Tetragonal Pb3HgSe4 from first principles

This crystal was built from Pb3HgTe4 (P4/mmm) by replacing Te by Se.

Method
The geometry is from r2SCAN (VASP, 450 eV cutoff) under symmetry constraints. Values from PBEsol (GPAW), the machine-learned potential PET-OMAD-S and LDA (VASP) follow a separate relaxation.

Computing times, on virtual CPUs of a shared AMD EPYC server
Method | k-points | One run
r2SCAN (VASP) | 8×8×3 | not given
r2SCAN (GPAW) | 8×8×3 | 1.9 min on 8 CPUs
PBEsol (GPAW) | 8×8×3 | 2.3 min on 2 CPUs
LDA (VASP) | 8×8×3 | not given
r2SCAN+rVV10 (VASP) | 8×8×3 | not given
HSE06 (VASP) | 8×8×4 | not given
PET-OMAD-S | n/a | under 1 s on 1 CPU
One run is the wall time to compute the 8-atom cell from scratch, at fixed geometry with those k-points, plus any analysis of its bands, orbitals and charges, which differs between methods. HSE06 (VASP) takes its exact exchange from every second k-point along each axis.

A machine-learned potential finds that this structure, once disturbed, distorts and gains at least 19 meV per atom. The density of states is a broadened average over interpolated bands, and can be 20% or more from the value at the Fermi level itself.

Structure
Tetragonal, P4/mmm (No. 123), with a = 4.319 Å, c = 12.076 Å
Se 1c (1/2, 1/2, 0), 1d (1/2, 1/2, 1/2), 2g (0, 0, 0.2606)
Hg 1b (0, 0, 1/2)
Pb 1a (0, 0, 0), 2h (1/2, 1/2, 0.2566)

Stability
At 0 K, PET-OMAD-S finds a vibration that is very soft or unstable.

Properties
Property | Method and value
Formation energy (eV/atom) | r2SCAN gives −0.508, PBEsol gives −0.405, PET-OMAD-S gives −0.402, LDA gives −0.407
Volume per atom (Å³) | r2SCAN gives 28.16, PBEsol gives 26.99, PET-OMAD-S gives 27.06, LDA gives 26.37
Bulk modulus (GPa) | PET-OMAD-S gives 51
Density of states at E_F (states/eV per atom) | r2SCAN gives 0.11, PBEsol gives 0.17, LDA gives 0.20

It has no band gap in r2SCAN. It has none in HSE06 either. The tight-binding model GFN1-xTB disagrees on the bulk modulus, giving 87 GPa. Local-orbital BLYP in the program SIESTA disagrees on the volume per atom, giving 31.24 Å³.